Relaxed structures: PbCa2F6

Films of PbCa2F6 with (10-10) faces were cut to different thicknesses. Each has the bulk's composition, and bare surfaces. Indices refer to the conventional cell of the ordered crystal (P-3m1). On the cubic axes of the simpler crystal in which Ca and Pb aren't told apart, (10-10) is of the type {211}. The in-plane lattice was held at the bulk's, and all atoms relaxed.

The (10-10) surface of PbCa2F6 (P-3m1), 6.8 Å film, relaxed in PBEsol:
18
Lattice="9.6956 0 0 0 3.9508 0 0 0 18.7023" pbc="T T F"
F 8.629 0 6.432
F 4.46 0 6.588
Ca 6.495 0 7.065
Pb 0.031 1.975 7.554
F 2.348 1.975 7.601
F 7.039 1.975 7.813
Ca 3.314 0 8.457
F 0.838 0 8.836
F 5.676 0 9.108
F 4.02 1.975 9.594
F 8.857 1.975 9.866
Ca 6.382 1.975 10.245
F 2.657 0 10.889
F 7.348 0 11.101
Pb 9.664 0 11.148
Ca 3.201 1.975 11.638
F 5.236 1.975 12.114
F 1.067 1.975 12.27

The (10-10) surface of PbCa2F6 (P-3m1), 10.3 Å film, relaxed in PBEsol:
27
Lattice="9.6956 0 0 0 3.9508 0 0 0 22.1237" pbc="T T F"
F 8.549 0 6.343
F 4.349 0 6.69
Ca 6.423 0 6.982
Pb 0.038 1.975 7.459
F 6.975 1.975 7.719
F 2.363 1.975 7.839
Ca 3.281 0 8.641
F 0.751 0 8.66
F 5.726 0 9.086
F 8.756 1.975 9.767
F 4.104 1.975 9.874
Ca 6.396 1.975 10.127
F 2.476 0 10.879
Pb 0 0 11.062
F 7.22 0 11.244
Ca 3.3 1.975 11.996
F 5.591 1.975 12.25
F 0.94 1.975 12.357
F 3.969 0 13.038
Ca 6.414 0 13.483
F 8.944 0 13.464
F 7.333 1.975 14.285
F 2.72 1.975 14.405
Pb 9.657 1.975 14.665
Ca 3.272 0 15.142
F 5.347 0 15.434
F 1.147 0 15.78

The (10-10) surface of PbCa2F6 (P-3m1), 13.7 Å film, relaxed in PBEsol:
36
Lattice="9.6956 0 0 0 3.9508 0 0 0 25.5451" pbc="T T F"
F 8.549 0 6.367
F 4.316 0 6.71
Ca 6.398 0 6.96
Pb 0.063 1.975 7.44
F 6.937 1.975 7.682
F 2.382 1.975 7.907
F 0.785 0 8.655
Ca 3.299 0 8.7
F 5.705 0 9.065
F 8.734 1.975 9.677
F 4.115 1.975 9.957
Ca 6.388 1.975 10.102
Pb 0.015 0 10.994
F 2.527 0 10.984
F 7.187 0 11.201
F 0.925 1.975 12.139
Ca 3.298 1.975 12.116
F 5.647 1.975 12.292
F 4.049 0 13.253
Ca 6.398 0 13.429
F 8.771 0 13.406
F 2.509 1.975 14.344
F 7.168 1.975 14.561
Pb 9.68 1.975 14.551
Ca 3.308 0 15.443
F 5.581 0 15.588
F 0.962 0 15.868
F 3.99 1.975 16.48
Ca 6.397 1.975 16.845
F 8.91 1.975 16.89
F 7.314 0 17.638
F 2.759 0 17.863
Pb 9.633 0 18.105
Ca 3.298 1.975 18.585
F 5.379 1.975 18.836
F 1.147 1.975 19.178
